Relaxed structures: YMnPt6

In YMnPt6, one Pt atom in 24 (next to 8 Pt and 4 Y) was replaced by Fe or Pd. All runs used one cell of 32 atoms, in which the atoms and the lattice relaxed.

YMnPt6 (P4/mmm), spin-polarized, relaxed in r2SCAN:
{"group": "P4/mmm", "cell": {"a": 4.012, "c": 8.011}, "sites": [["Mn", "1b", 0, 0, 0.5], ["Pt", "1c", 0.5, 0.5, 0], ["Pt", "1d", 0.5, 0.5, 0.5], ["Pt", "4i", 0, 0.5, 0.2638], ["Y", "1a", 0, 0, 0]]}

Fe substituting for Pt (next to 8 Pt and 4 Y) in YMnPt6 (P4/mmm), 1 in 24, spin-polarized, relaxed in r2SCAN:
{"group": "I4/mmm", "cell": {"a": 8.035, "c": 15.948}, "sites": [["Fe", "2a", 0, 0, 0], ["Mn", "8f", 0.25, 0.25, 0.25], ["Pt", "2b", 0, 0, 0.5], ["Pt", "4c", 0, 0.5, 0], ["Pt", "4d", 0, 0.5, 0.25], ["Pt", "4e", 0, 0, 0.2489], ["Pt", "16n", 0, 0.2475, 0.1291], ["Pt", "16n", 0, 0.2508, 0.3677], ["Y", "8h", 0.2468, 0.2468, 0.5]]}

Fe substituting for Pt (next to 8 Pt and 4 Y) in YMnPt6 (P4/mmm), 1 in 24, spin-polarized, relaxed in PBEsol:
{"group": "I4/mmm", "cell": {"a": 7.939, "c": 15.858}, "sites": [["Fe", "2a", 0, 0, 0], ["Mn", "8f", 0.25, 0.25, 0.25], ["Pt", "2b", 0, 0, 0.5], ["Pt", "4c", 0, 0.5, 0], ["Pt", "4d", 0, 0.5, 0.25], ["Pt", "4e", 0, 0, 0.2493], ["Pt", "16n", 0, 0.2479, 0.1297], ["Pt", "16n", 0, 0.2506, 0.3678], ["Y", "8h", 0.2485, 0.2485, 0.5]]}

Pd substituting for Pt (next to 8 Pt and 4 Y) in YMnPt6 (P4/mmm), 1 in 24, spin-polarized, relaxed in r2SCAN:
{"group": "I4/mmm", "cell": {"a": 8.011, "c": 16.064}, "sites": [["Mn", "8f", 0.25, 0.25, 0.25], ["Pd", "2a", 0, 0, 0], ["Pt", "2b", 0, 0, 0.5], ["Pt", "4c", 0, 0.5, 0], ["Pt", "4d", 0, 0.5, 0.25], ["Pt", "4e", 0, 0, 0.2504], ["Pt", "16n", 0, 0.2494, 0.1323], ["Pt", "16n", 0, 0.2504, 0.3684], ["Y", "8h", 0.2493, 0.2493, 0]]}

Pd substituting for Pt (next to 8 Pt and 4 Y) in YMnPt6 (P4/mmm), 1 in 24, spin-polarized, relaxed in PBEsol:
{"group": "I4/mmm", "cell": {"a": 7.929, "c": 15.948}, "sites": [["Mn", "8f", 0.25, 0.25, 0.25], ["Pd", "2b", 0, 0, 0.5], ["Pt", "2a", 0, 0, 0], ["Pt", "4c", 0, 0.5, 0], ["Pt", "4d", 0, 0.5, 0.25], ["Pt", "4e", 0, 0, 0.2496], ["Pt", "16n", 0, 0.2495, 0.3675], ["Pt", "16n", 0, 0.2503, 0.1317], ["Y", "8h", 0.2491, 0.2491, 0.5]]}
